Relaxed structures: Rb2TlInO4

Biaxial strain was applied to Rb2TlInO4 in the (010) plane. Positive strain is tensile. Indices refer to the conventional cell of the ordered crystal (P2/m). On the hexagonal axes of the simpler crystal in which In and Tl aren't told apart, (010) is of the type {11-20}. The atoms and the rest of the lattice relaxed, so that the only stress is the imposed one.

Rb2TlInO4 (P2/m), relaxed in r2SCAN+D3(BJ)-ATM (our DFT code):
{"group": "P2/m", "cell": {"a": 5.906, "b": 3.401, "c": 6.676, "beta": 107.09}, "sites": [["In", "1g", 0.5, 0, 0.5], ["O", "2m", 0.2384, 0, 0.6812], ["O", "2n", 0.2841, 0.5, 0.3213], ["Rb", "1a", 0, 0, 0], ["Rb", "1e", 0.5, 0.5, 0], ["Tl", "1f", 0, 0.5, 0.5]]}

Rb2TlInO4 (P2/m), relaxed in TM (VASP):
{"group": "P2/m", "cell": {"a": 5.93, "b": 3.416, "c": 6.692, "beta": 107.1}, "sites": [["In", "1g", 0.5, 0, 0.5], ["O", "2m", 0.2389, 0, 0.6834], ["O", "2n", 0.2834, 0.5, 0.3195], ["Rb", "1a", 0, 0, 0], ["Rb", "1e", 0.5, 0.5, 0], ["Tl", "1f", 0, 0.5, 0.5]]}

Rb2TlInO4 (P2/m), -2% biaxial strain in the (010) plane, relaxed in r2SCAN (our DFT code):
{"group": "P2/m", "cell": {"a": 5.803, "b": 3.47, "c": 6.564, "beta": 107.08}, "sites": [["In", "1g", 0.5, 0, 0.5], ["O", "2m", 0.241, 0, 0.6827], ["O", "2n", 0.2811, 0.5, 0.3206], ["Rb", "1a", 0, 0, 0], ["Rb", "1e", 0.5, 0.5, 0], ["Tl", "1f", 0, 0.5, 0.5]]}

Rb2TlInO4 (P2/m), -2% biaxial strain in the (010) plane, relaxed in PBEsol (our DFT code):
{"group": "P2/m", "cell": {"a": 5.798, "b": 3.469, "c": 6.504, "beta": 107.23}, "sites": [["In", "1g", 0.5, 0, 0.5], ["O", "2m", 0.2412, 0, 0.6848], ["O", "2n", 0.2803, 0.5, 0.3184], ["Rb", "1a", 0, 0, 0], ["Rb", "1e", 0.5, 0.5, 0], ["Tl", "1f", 0, 0.5, 0.5]]}

Rb2TlInO4 (P2/m), -2% biaxial strain in the (010) plane, relaxed in r2SCAN+D3(BJ)-ATM (our DFT code):
{"group": "P2/m", "cell": {"a": 5.788, "b": 3.461, "c": 6.543, "beta": 107.09}, "sites": [["In", "1g", 0.5, 0, 0.5], ["O", "2m", 0.241, 0, 0.6832], ["O", "2n", 0.2811, 0.5, 0.3201], ["Rb", "1a", 0, 0, 0], ["Rb", "1e", 0.5, 0.5, 0], ["Tl", "1f", 0, 0.5, 0.5]]}

Rb2TlInO4 (P2/m), -2% biaxial strain in the (010) plane, relaxed in TM (VASP):
{"group": "P2/m", "cell": {"a": 5.812, "b": 3.477, "c": 6.558, "beta": 107.1}, "sites": [["In", "1g", 0.5, 0, 0.5], ["O", "2m", 0.2409, 0, 0.6852], ["O", "2n", 0.281, 0.5, 0.3183], ["Rb", "1a", 0, 0, 0], ["Rb", "1e", 0.5, 0.5, 0], ["Tl", "1f", 0, 0.5, 0.5]]}

Rb2TlInO4 (P2/m), -1% biaxial strain in the (010) plane, relaxed in r2SCAN (our DFT code):
{"group": "P2/m", "cell": {"a": 5.862, "b": 3.438, "c": 6.631, "beta": 107.08}, "sites": [["In", "1g", 0.5, 0, 0.5], ["O", "2m", 0.2397, 0, 0.6816], ["O", "2n", 0.2827, 0.5, 0.3212], ["Rb", "1a", 0, 0, 0], ["Rb", "1e", 0.5, 0.5, 0], ["Tl", "1f", 0, 0.5, 0.5]]}

Rb2TlInO4 (P2/m), -1% biaxial strain in the (010) plane, relaxed in PBEsol (our DFT code):
{"group": "P2/m", "cell": {"a": 5.857, "b": 3.437, "c": 6.571, "beta": 107.23}, "sites": [["In", "1g", 0.5, 0, 0.5], ["O", "2m", 0.2399, 0, 0.6838], ["O", "2n", 0.2818, 0.5, 0.319], ["Rb", "1a", 0, 0, 0], ["Rb", "1e", 0.5, 0.5, 0], ["Tl", "1f", 0, 0.5, 0.5]]}

Rb2TlInO4 (P2/m), -1% biaxial strain in the (010) plane, relaxed in r2SCAN+D3(BJ)-ATM (our DFT code):
{"group": "P2/m", "cell": {"a": 5.847, "b": 3.429, "c": 6.609, "beta": 107.09}, "sites": [["In", "1g", 0.5, 0, 0.5], ["O", "2m", 0.2397, 0, 0.6822], ["O", "2n", 0.2826, 0.5, 0.3207], ["Rb", "1a", 0, 0, 0], ["Rb", "1e", 0.5, 0.5, 0], ["Tl", "1f", 0, 0.5, 0.5]]}

Rb2TlInO4 (P2/m), -1% biaxial strain in the (010) plane, relaxed in TM (VASP):
{"group": "P2/m", "cell": {"a": 5.871, "b": 3.445, "c": 6.625, "beta": 107.1}, "sites": [["In", "1g", 0.5, 0, 0.5], ["O", "2m", 0.2399, 0, 0.6843], ["O", "2n", 0.2822, 0.5, 0.3189], ["Rb", "1a", 0, 0, 0], ["Rb", "1e", 0.5, 0.5, 0], ["Tl", "1f", 0, 0.5, 0.5]]}

Rb2TlInO4 (P2/m), +1% biaxial strain in the (010) plane, relaxed in r2SCAN (our DFT code):
{"group": "P2/m", "cell": {"a": 5.981, "b": 3.384, "c": 6.765, "beta": 107.08}, "sites": [["In", "1g", 0.5, 0, 0.5], ["O", "2m", 0.2367, 0, 0.6795], ["O", "2n", 0.2861, 0.5, 0.3224], ["Rb", "1a", 0, 0, 0], ["Rb", "1e", 0.5, 0.5, 0], ["Tl", "1f", 0, 0.5, 0.5]]}

Rb2TlInO4 (P2/m), +1% biaxial strain in the (010) plane, relaxed in PBEsol (our DFT code):
{"group": "P2/m", "cell": {"a": 5.976, "b": 3.383, "c": 6.703, "beta": 107.23}, "sites": [["In", "1g", 0.5, 0, 0.5], ["O", "2m", 0.2372, 0, 0.6818], ["O", "2n", 0.2849, 0.5, 0.3203], ["Rb", "1a", 0, 0, 0], ["Rb", "1e", 0.5, 0.5, 0], ["Tl", "1f", 0, 0.5, 0.5]]}

Rb2TlInO4 (P2/m), +1% biaxial strain in the (010) plane, relaxed in r2SCAN+D3(BJ)-ATM (our DFT code):
{"group": "P2/m", "cell": {"a": 5.965, "b": 3.376, "c": 6.743, "beta": 107.09}, "sites": [["In", "1g", 0.5, 0, 0.5], ["O", "2m", 0.2369, 0, 0.6802], ["O", "2n", 0.2858, 0.5, 0.3219], ["Rb", "1a", 0, 0, 0], ["Rb", "1e", 0.5, 0.5, 0], ["Tl", "1f", 0, 0.5, 0.5]]}

Rb2TlInO4 (P2/m), +1% biaxial strain in the (010) plane, relaxed in TM (VASP):
{"group": "P2/m", "cell": {"a": 5.99, "b": 3.39, "c": 6.759, "beta": 107.1}, "sites": [["In", "1g", 0.5, 0, 0.5], ["O", "2m", 0.2378, 0, 0.6824], ["O", "2n", 0.2847, 0.5, 0.3201], ["Rb", "1a", 0, 0, 0], ["Rb", "1e", 0.5, 0.5, 0], ["Tl", "1f", 0, 0.5, 0.5]]}

Rb2TlInO4 (P2/m), +2% biaxial strain in the (010) plane, relaxed in r2SCAN (our DFT code):
{"group": "P2/m", "cell": {"a": 6.04, "b": 3.362, "c": 6.832, "beta": 107.08}, "sites": [["In", "1g", 0.5, 0, 0.5], ["O", "2m", 0.235, 0, 0.6785], ["O", "2n", 0.288, 0.5, 0.3231], ["Rb", "1a", 0, 0, 0], ["Rb", "1e", 0.5, 0.5, 0], ["Tl", "1f", 0, 0.5, 0.5]]}

Rb2TlInO4 (P2/m), +2% biaxial strain in the (010) plane, relaxed in PBEsol (our DFT code):
{"group": "P2/m", "cell": {"a": 6.035, "b": 3.36, "c": 6.77, "beta": 107.23}, "sites": [["In", "1g", 0.5, 0, 0.5], ["O", "2m", 0.2356, 0, 0.6808], ["O", "2n", 0.2867, 0.5, 0.321], ["Rb", "1a", 0, 0, 0], ["Rb", "1e", 0.5, 0.5, 0], ["Tl", "1f", 0, 0.5, 0.5]]}

Rb2TlInO4 (P2/m), +2% biaxial strain in the (010) plane, relaxed in r2SCAN+D3(BJ)-ATM (our DFT code):
{"group": "P2/m", "cell": {"a": 6.024, "b": 3.353, "c": 6.81, "beta": 107.09}, "sites": [["In", "1g", 0.5, 0, 0.5], ["O", "2m", 0.2354, 0, 0.6792], ["O", "2n", 0.2876, 0.5, 0.3225], ["Rb", "1a", 0, 0, 0], ["Rb", "1e", 0.5, 0.5, 0], ["Tl", "1f", 0, 0.5, 0.5]]}

Rb2TlInO4 (P2/m), +2% biaxial strain in the (010) plane, relaxed in TM (VASP):
{"group": "P2/m", "cell": {"a": 6.049, "b": 3.366, "c": 6.826, "beta": 107.1}, "sites": [["In", "1g", 0.5, 0, 0.5], ["O", "2m", 0.2366, 0, 0.6815], ["O", "2n", 0.2861, 0.5, 0.3207], ["Rb", "1a", 0, 0, 0], ["Rb", "1e", 0.5, 0.5, 0], ["Tl", "1f", 0, 0.5, 0.5]]}

Rb2TlInO4 (P2/m), +2% biaxial strain in the (010) plane, other dimensions held, relaxed in r2SCAN (our DFT code):
{"group": "P2/m", "cell": {"a": 6.04, "b": 3.41, "c": 6.832, "beta": 107.08}, "sites": [["In", "1g", 0.5, 0, 0.5], ["O", "2m", 0.2356, 0, 0.6774], ["O", "2n", 0.2874, 0.5, 0.3241], ["Rb", "1a", 0, 0, 0], ["Rb", "1e", 0.5, 0.5, 0], ["Tl", "1f", 0, 0.5, 0.5]]}

Rb2TlInO4 (P2/m), +2% biaxial strain in the (010) plane, other dimensions held, relaxed in PBEsol (our DFT code):
{"group": "P2/m", "cell": {"a": 6.035, "b": 3.409, "c": 6.77, "beta": 107.23}, "sites": [["In", "1g", 0.5, 0, 0.5], ["O", "2m", 0.2361, 0, 0.6797], ["O", "2n", 0.2862, 0.5, 0.322], ["Rb", "1a", 0, 0, 0], ["Rb", "1e", 0.5, 0.5, 0], ["Tl", "1f", 0, 0.5, 0.5]]}

Rb2TlInO4 (P2/m), +2% biaxial strain in the (010) plane, other dimensions held, relaxed in r2SCAN+D3(BJ)-ATM (our DFT code):
{"group": "P2/m", "cell": {"a": 6.024, "b": 3.401, "c": 6.81, "beta": 107.09}, "sites": [["In", "1g", 0.5, 0, 0.5], ["O", "2m", 0.2359, 0, 0.6781], ["O", "2n", 0.2871, 0.5, 0.3236], ["Rb", "1a", 0, 0, 0], ["Rb", "1e", 0.5, 0.5, 0], ["Tl", "1f", 0, 0.5, 0.5]]}

Rb2TlInO4 (P2/m), +2% biaxial strain in the (010) plane, other dimensions held, relaxed in TM (VASP):
{"group": "P2/m", "cell": {"a": 6.049, "b": 3.416, "c": 6.826, "beta": 107.1}, "sites": [["In", "1g", 0.5, 0, 0.5], ["O", "2m", 0.2369, 0, 0.6803], ["O", "2n", 0.2859, 0.5, 0.3218], ["Rb", "1a", 0, 0, 0], ["Rb", "1e", 0.5, 0.5, 0], ["Tl", "1f", 0, 0.5, 0.5]]}
